Relaxed structures: ScAlPAs

Biaxial strain was applied to ScAlPAs in the (11-20) plane. Positive strain is tensile. Indices refer to the conventional cell of the ordered crystal (R3m). The atoms and the rest of the lattice relaxed, so that the only stress is the imposed one.

ScAlPAs (R3m), relaxed in MS-B86bl (VASP):
{"group": "R3m", "cell": {"a": 4.113, "c": 41.063}, "sites": [["Al", "3a", 0, 0, 0.2469], ["Al", "3a", 0, 0, 0.5003], ["As", "3a", 0, 0, 0.1864], ["As", "3a", 0, 0, 0.9335], ["P", "3a", 0, 0, 0.4422], ["P", "3a", 0, 0, 0.689], ["Sc", "3a", 0, 0, 0.7523], ["Sc", "3a", 0, 0, 0.9994]]}

ScAlPAs (R3m), relaxed in LDA (CP2K):
{"group": "R3m", "cell": {"a": 4.02, "c": 40.256}, "sites": [["Al", "3a", 0, 0, 0.2473], ["Al", "3a", 0, 0, 0.5001], ["As", "3a", 0, 0, 0.1867], ["As", "3a", 0, 0, 0.9343], ["P", "3a", 0, 0, 0.4417], ["P", "3a", 0, 0, 0.6888], ["Sc", "3a", 0, 0, 0.7517], ["Sc", "3a", 0, 0, 0.9994]]}

ScAlPAs (R3m), -1% biaxial strain in the (11-20) plane, relaxed in r2SCAN (our DFT code):
{"group": "Cm", "cell": {"a": 6.989, "b": 4.116, "c": 13.645, "beta": 99.83}, "sites": [["Al", "2a", 0.2544, 0.5, 0.2581], ["Al", "2a", 0.4987, 0, 0.4987], ["As", "2a", 0.0701, 0, 0.1989], ["As", "2a", 0.3146, 0.5, 0.4404], ["P", "2a", 0.0562, 0.5, 0.6745], ["P", "2a", 0.3132, 0, 0.9338], ["Sc", "2a", 0.2431, 0, 0.7436], ["Sc", "2a", 0.4997, 0.5, 0.002]]}

ScAlPAs (R3m), -1% biaxial strain in the (11-20) plane, relaxed in PBEsol (our DFT code):
{"group": "Cm", "cell": {"a": 6.951, "b": 4.098, "c": 13.587, "beta": 99.82}, "sites": [["Al", "2a", 0.2547, 0.5, 0.2575], ["Al", "2a", 0.4989, 0, 0.4994], ["As", "2a", 0.0704, 0, 0.1975], ["As", "2a", 0.315, 0.5, 0.4405], ["P", "2a", 0.0559, 0.5, 0.6758], ["P", "2a", 0.3134, 0, 0.9338], ["Sc", "2a", 0.2424, 0, 0.7444], ["Sc", "2a", 0.4992, 0.5, 0.0011]]}

ScAlPAs (R3m), -1% biaxial strain in the (11-20) plane, relaxed in r2SCAN+D3(BJ)-ATM (our DFT code):
{"group": "Cm", "cell": {"a": 6.961, "b": 4.1, "c": 13.603, "beta": 99.82}, "sites": [["Al", "2a", 0.2546, 0.5, 0.2581], ["Al", "2a", 0.4985, 0, 0.4986], ["As", "2a", 0.0704, 0, 0.199], ["As", "2a", 0.3145, 0.5, 0.4403], ["P", "2a", 0.0558, 0.5, 0.6743], ["P", "2a", 0.3134, 0, 0.9338], ["Sc", "2a", 0.2428, 0, 0.7437], ["Sc", "2a", 0.4999, 0.5, 0.0022]]}

ScAlPAs (R3m), -1% biaxial strain in the (11-20) plane, relaxed in MS-B86bl (VASP):
{"group": "Cm", "cell": {"a": 7.053, "b": 4.152, "c": 13.755, "beta": 99.84}, "sites": [["Al", "2a", 0.2523, 0.5, 0.2588], ["Al", "2a", 0.4968, 0, 0.499], ["As", "2a", 0.0677, 0, 0.1994], ["As", "2a", 0.3126, 0.5, 0.4409], ["P", "2a", 0.0587, 0.5, 0.6741], ["P", "2a", 0.3147, 0, 0.9334], ["Sc", "2a", 0.0012, 0, 0.0013], ["Sc", "2a", 0.2459, 0, 0.7431]]}

ScAlPAs (R3m), -1% biaxial strain in the (11-20) plane, relaxed in LDA (CP2K):
{"group": "Cm", "cell": {"a": 6.894, "b": 4.064, "c": 13.482, "beta": 99.81}, "sites": [["Al", "2a", 0.2547, 0.5, 0.2573], ["Al", "2a", 0.4989, 0, 0.4994], ["As", "2a", 0.0703, 0, 0.1972], ["As", "2a", 0.3148, 0.5, 0.4403], ["P", "2a", 0.0552, 0.5, 0.6758], ["P", "2a", 0.3144, 0, 0.934], ["Sc", "2a", 0.0001, 0, 0.0011], ["Sc", "2a", 0.2418, 0, 0.7448]]}

ScAlPAs (R3m), -0.5% biaxial strain in the (11-20) plane, relaxed in r2SCAN (our DFT code):
{"group": "Cm", "cell": {"a": 7.024, "b": 4.095, "c": 13.714, "beta": 99.83}, "sites": [["Al", "2a", 0.2536, 0.5, 0.2584], ["Al", "2a", 0.4992, 0, 0.4988], ["As", "2a", 0.0681, 0, 0.1989], ["As", "2a", 0.3139, 0.5, 0.4402], ["P", "2a", 0.0571, 0.5, 0.6741], ["P", "2a", 0.3121, 0, 0.9336], ["Sc", "2a", 0.0003, 0, 0.0023], ["Sc", "2a", 0.2457, 0, 0.7437]]}

ScAlPAs (R3m), -0.5% biaxial strain in the (11-20) plane, relaxed in PBEsol (our DFT code):
{"group": "Cm", "cell": {"a": 6.986, "b": 4.076, "c": 13.656, "beta": 99.82}, "sites": [["Al", "2a", 0.2537, 0.5, 0.2579], ["Al", "2a", 0.4994, 0, 0.4995], ["As", "2a", 0.068, 0, 0.1974], ["As", "2a", 0.3141, 0.5, 0.4403], ["P", "2a", 0.0572, 0.5, 0.6753], ["P", "2a", 0.3122, 0, 0.9336], ["Sc", "2a", 0.2454, 0, 0.7445], ["Sc", "2a", 0.5, 0.5, 0.0014]]}

ScAlPAs (R3m), -0.5% biaxial strain in the (11-20) plane, relaxed in r2SCAN+D3(BJ)-ATM (our DFT code):
{"group": "Cm", "cell": {"a": 6.996, "b": 4.079, "c": 13.672, "beta": 99.82}, "sites": [["Al", "2a", 0.2537, 0.5, 0.2584], ["Al", "2a", 0.4991, 0, 0.4987], ["As", "2a", 0.0682, 0, 0.1989], ["As", "2a", 0.3139, 0.5, 0.4401], ["P", "2a", 0.0569, 0.5, 0.6739], ["P", "2a", 0.3122, 0, 0.9336], ["Sc", "2a", 0.0004, 0, 0.0025], ["Sc", "2a", 0.2455, 0, 0.7438]]}

ScAlPAs (R3m), -0.5% biaxial strain in the (11-20) plane, relaxed in MS-B86bl (VASP):
{"group": "Cm", "cell": {"a": 7.089, "b": 4.132, "c": 13.825, "beta": 99.84}, "sites": [["Al", "2a", 0.2522, 0.5, 0.2591], ["Al", "2a", 0.498, 0, 0.4992], ["As", "2a", 0.0666, 0, 0.1994], ["As", "2a", 0.3128, 0.5, 0.4408], ["P", "2a", 0.0581, 0.5, 0.6738], ["P", "2a", 0.3137, 0, 0.9331], ["Sc", "2a", 0.0018, 0, 0.0015], ["Sc", "2a", 0.2468, 0, 0.7431]]}

ScAlPAs (R3m), -0.5% biaxial strain in the (11-20) plane, relaxed in LDA (CP2K):
{"group": "Cm", "cell": {"a": 6.928, "b": 4.041, "c": 13.55, "beta": 99.81}, "sites": [["Al", "2a", 0.2536, 0.5, 0.2576], ["Al", "2a", 0.4993, 0, 0.4995], ["As", "2a", 0.0679, 0, 0.1971], ["As", "2a", 0.314, 0.5, 0.4401], ["P", "2a", 0.0569, 0.5, 0.6754], ["P", "2a", 0.3127, 0, 0.9338], ["Sc", "2a", 0.0004, 0, 0.0015], ["Sc", "2a", 0.2452, 0, 0.7449]]}

ScAlPAs (R3m), +0.5% biaxial strain in the (11-20) plane, relaxed in r2SCAN (our DFT code):
{"group": "Cm", "cell": {"a": 7.095, "b": 4.057, "c": 13.852, "beta": 99.83}, "sites": [["Al", "2a", 0.2477, 0, 0.741], ["Al", "2a", 0.4999, 0, 0.501], ["As", "2a", 0.1871, 0, 0.56], ["As", "2a", 0.4353, 0.5, 0.8012], ["P", "2a", 0.1898, 0.5, 0.0669], ["P", "2a", 0.4415, 0, 0.3266], ["Sc", "2a", 0.2501, 0.5, 0.2561], ["Sc", "2a", 0.4986, 0.5, 0.9972]]}

ScAlPAs (R3m), +0.5% biaxial strain in the (11-20) plane, relaxed in PBEsol (our DFT code):
{"group": "Cm", "cell": {"a": 7.057, "b": 4.033, "c": 13.793, "beta": 99.82}, "sites": [["Al", "2a", 0.2481, 0, 0.7415], ["Al", "2a", 0.4996, 0, 0.5003], ["As", "2a", 0.1872, 0, 0.56], ["As", "2a", 0.4362, 0.5, 0.8027], ["P", "2a", 0.19, 0.5, 0.0669], ["P", "2a", 0.4407, 0, 0.3254], ["Sc", "2a", 0.2493, 0.5, 0.2553], ["Sc", "2a", 0.4989, 0.5, 0.9979]]}

ScAlPAs (R3m), +0.5% biaxial strain in the (11-20) plane, relaxed in r2SCAN+D3(BJ)-ATM (our DFT code):
{"group": "Cm", "cell": {"a": 7.067, "b": 4.041, "c": 13.809, "beta": 99.82}, "sites": [["Al", "2a", 0.2478, 0, 0.741], ["Al", "2a", 0.4999, 0, 0.5011], ["As", "2a", 0.1872, 0, 0.5601], ["As", "2a", 0.4354, 0.5, 0.8012], ["P", "2a", 0.1899, 0.5, 0.0669], ["P", "2a", 0.4414, 0, 0.3267], ["Sc", "2a", 0.2499, 0.5, 0.256], ["Sc", "2a", 0.4986, 0.5, 0.997]]}

ScAlPAs (R3m), +0.5% biaxial strain in the (11-20) plane, relaxed in MS-B86bl (VASP):
{"group": "Cm", "cell": {"a": 7.16, "b": 4.094, "c": 13.964, "beta": 99.84}, "sites": [["Al", "2a", 0.0015, 0.5, 0.5009], ["Al", "2a", 0.2487, 0, 0.7404], ["As", "2a", 0.1886, 0, 0.5596], ["As", "2a", 0.4362, 0.5, 0.8005], ["P", "2a", 0.1851, 0.5, 0.0672], ["P", "2a", 0.4438, 0, 0.3271], ["Sc", "2a", 0.2522, 0.5, 0.2567], ["Sc", "2a", 0.4939, 0.5, 0.9974]]}

ScAlPAs (R3m), +0.5% biaxial strain in the (11-20) plane, relaxed in LDA (CP2K):
{"group": "Cm", "cell": {"a": 6.998, "b": 4.0, "c": 13.686, "beta": 99.81}, "sites": [["Al", "2a", 0.2481, 0, 0.7417], ["Al", "2a", 0.4996, 0, 0.5003], ["As", "2a", 0.1872, 0, 0.5601], ["As", "2a", 0.4362, 0.5, 0.803], ["P", "2a", 0.1903, 0.5, 0.0668], ["P", "2a", 0.4404, 0, 0.3253], ["Sc", "2a", 0.2489, 0.5, 0.2549], ["Sc", "2a", 0.4992, 0.5, 0.9979]]}

ScAlPAs (R3m), +1% biaxial strain in the (11-20) plane, relaxed in r2SCAN (our DFT code):
{"group": "Cm", "cell": {"a": 7.13, "b": 4.04, "c": 13.921, "beta": 99.83}, "sites": [["Al", "2a", 0.248, 0, 0.7407], ["Al", "2a", 0.4992, 0, 0.5009], ["As", "2a", 0.1874, 0, 0.5601], ["As", "2a", 0.4366, 0.5, 0.8013], ["P", "2a", 0.191, 0.5, 0.0671], ["P", "2a", 0.441, 0, 0.3268], ["Sc", "2a", 0.2484, 0.5, 0.2561], ["Sc", "2a", 0.4984, 0.5, 0.997]]}

ScAlPAs (R3m), +1% biaxial strain in the (11-20) plane, relaxed in PBEsol (our DFT code):
{"group": "Cm", "cell": {"a": 7.092, "b": 4.014, "c": 13.862, "beta": 99.82}, "sites": [["Al", "2a", 0.2487, 0, 0.7412], ["Al", "2a", 0.4991, 0, 0.5002], ["As", "2a", 0.1878, 0, 0.5601], ["As", "2a", 0.4379, 0.5, 0.8027], ["P", "2a", 0.1912, 0.5, 0.0672], ["P", "2a", 0.4397, 0, 0.3257], ["Sc", "2a", 0.2469, 0.5, 0.2552], ["Sc", "2a", 0.4986, 0.5, 0.9977]]}

ScAlPAs (R3m), +1% biaxial strain in the (11-20) plane, relaxed in r2SCAN+D3(BJ)-ATM (our DFT code):
{"group": "Cm", "cell": {"a": 7.102, "b": 4.023, "c": 13.878, "beta": 99.82}, "sites": [["Al", "2a", 0.2482, 0, 0.7407], ["Al", "2a", 0.4993, 0, 0.501], ["As", "2a", 0.1876, 0, 0.5602], ["As", "2a", 0.4369, 0.5, 0.8012], ["P", "2a", 0.1909, 0.5, 0.0671], ["P", "2a", 0.4408, 0, 0.327], ["Sc", "2a", 0.248, 0.5, 0.2559], ["Sc", "2a", 0.4983, 0.5, 0.9968]]}

ScAlPAs (R3m), +1% biaxial strain in the (11-20) plane, relaxed in MS-B86bl (VASP):
{"group": "Cm", "cell": {"a": 7.196, "b": 4.077, "c": 14.033, "beta": 99.84}, "sites": [["Al", "2a", 0.2478, 0, 0.7403], ["Al", "2a", 0.4994, 0, 0.5008], ["As", "2a", 0.1874, 0, 0.5598], ["As", "2a", 0.4362, 0.5, 0.8007], ["P", "2a", 0.1901, 0.5, 0.0673], ["P", "2a", 0.4421, 0, 0.3274], ["Sc", "2a", 0.2493, 0.5, 0.2564], ["Sc", "2a", 0.4976, 0.5, 0.9973]]}

ScAlPAs (R3m), +1% biaxial strain in the (11-20) plane, relaxed in LDA (CP2K):
{"group": "Cm", "cell": {"a": 7.033, "b": 3.981, "c": 13.755, "beta": 99.81}, "sites": [["Al", "2a", 0.2487, 0, 0.7415], ["Al", "2a", 0.499, 0, 0.5002], ["As", "2a", 0.1877, 0, 0.5603], ["As", "2a", 0.4379, 0.5, 0.803], ["P", "2a", 0.1918, 0.5, 0.067], ["P", "2a", 0.4393, 0, 0.3256], ["Sc", "2a", 0.2465, 0.5, 0.2548], ["Sc", "2a", 0.4992, 0.5, 0.9976]]}

ScAlPAs (R3m), +1% biaxial strain in the (11-20) plane, other dimensions held, relaxed in r2SCAN (our DFT code):
{"group": "Cm", "cell": {"a": 7.13, "b": 4.076, "c": 13.921, "beta": 99.83}, "sites": [["Al", "2a", 0.2476, 0, 0.7409], ["Al", "2a", 0.4998, 0, 0.5008], ["As", "2a", 0.1871, 0, 0.5599], ["As", "2a", 0.4353, 0.5, 0.8013], ["P", "2a", 0.1897, 0.5, 0.0669], ["P", "2a", 0.4415, 0, 0.3264], ["Sc", "2a", 0.2502, 0.5, 0.2563], ["Sc", "2a", 0.4986, 0.5, 0.9974]]}

ScAlPAs (R3m), +1% biaxial strain in the (11-20) plane, other dimensions held, relaxed in PBEsol (our DFT code):
{"group": "Cm", "cell": {"a": 7.092, "b": 4.054, "c": 13.862, "beta": 99.82}, "sites": [["Al", "2a", 0.248, 0, 0.7415], ["Al", "2a", 0.4996, 0, 0.5001], ["As", "2a", 0.1872, 0, 0.5599], ["As", "2a", 0.4361, 0.5, 0.8027], ["P", "2a", 0.1898, 0.5, 0.067], ["P", "2a", 0.4409, 0, 0.3252], ["Sc", "2a", 0.2496, 0.5, 0.2554], ["Sc", "2a", 0.4989, 0.5, 0.9982]]}

ScAlPAs (R3m), +1% biaxial strain in the (11-20) plane, other dimensions held, relaxed in r2SCAN+D3(BJ)-ATM (our DFT code):
{"group": "Cm", "cell": {"a": 7.102, "b": 4.06, "c": 13.878, "beta": 99.82}, "sites": [["Al", "2a", 0.2477, 0, 0.7409], ["Al", "2a", 0.4999, 0, 0.5009], ["As", "2a", 0.1872, 0, 0.56], ["As", "2a", 0.4354, 0.5, 0.8012], ["P", "2a", 0.1898, 0.5, 0.0669], ["P", "2a", 0.4415, 0, 0.3266], ["Sc", "2a", 0.2501, 0.5, 0.2561], ["Sc", "2a", 0.4985, 0.5, 0.9972]]}

ScAlPAs (R3m), +1% biaxial strain in the (11-20) plane, other dimensions held, relaxed in MS-B86bl (VASP):
{"group": "Cm", "cell": {"a": 7.196, "b": 4.113, "c": 14.033, "beta": 99.84}, "sites": [["Al", "2a", 0.0003, 0.5, 0.5007], ["Al", "2a", 0.248, 0, 0.7405], ["As", "2a", 0.1875, 0, 0.5597], ["As", "2a", 0.4356, 0.5, 0.8007], ["P", "2a", 0.189, 0.5, 0.0671], ["P", "2a", 0.4416, 0, 0.3269], ["Sc", "2a", 0.2501, 0.5, 0.2565], ["Sc", "2a", 0.4979, 0.5, 0.9978]]}

ScAlPAs (R3m), +1% biaxial strain in the (11-20) plane, other dimensions held, relaxed in LDA (CP2K):
{"group": "Cm", "cell": {"a": 7.033, "b": 4.02, "c": 13.755, "beta": 99.81}, "sites": [["Al", "2a", 0.248, 0, 0.7417], ["Al", "2a", 0.4996, 0, 0.5001], ["As", "2a", 0.1872, 0, 0.56], ["As", "2a", 0.4361, 0.5, 0.8031], ["P", "2a", 0.19, 0.5, 0.0668], ["P", "2a", 0.4407, 0, 0.3251], ["Sc", "2a", 0.2493, 0.5, 0.255], ["Sc", "2a", 0.4991, 0.5, 0.9981]]}
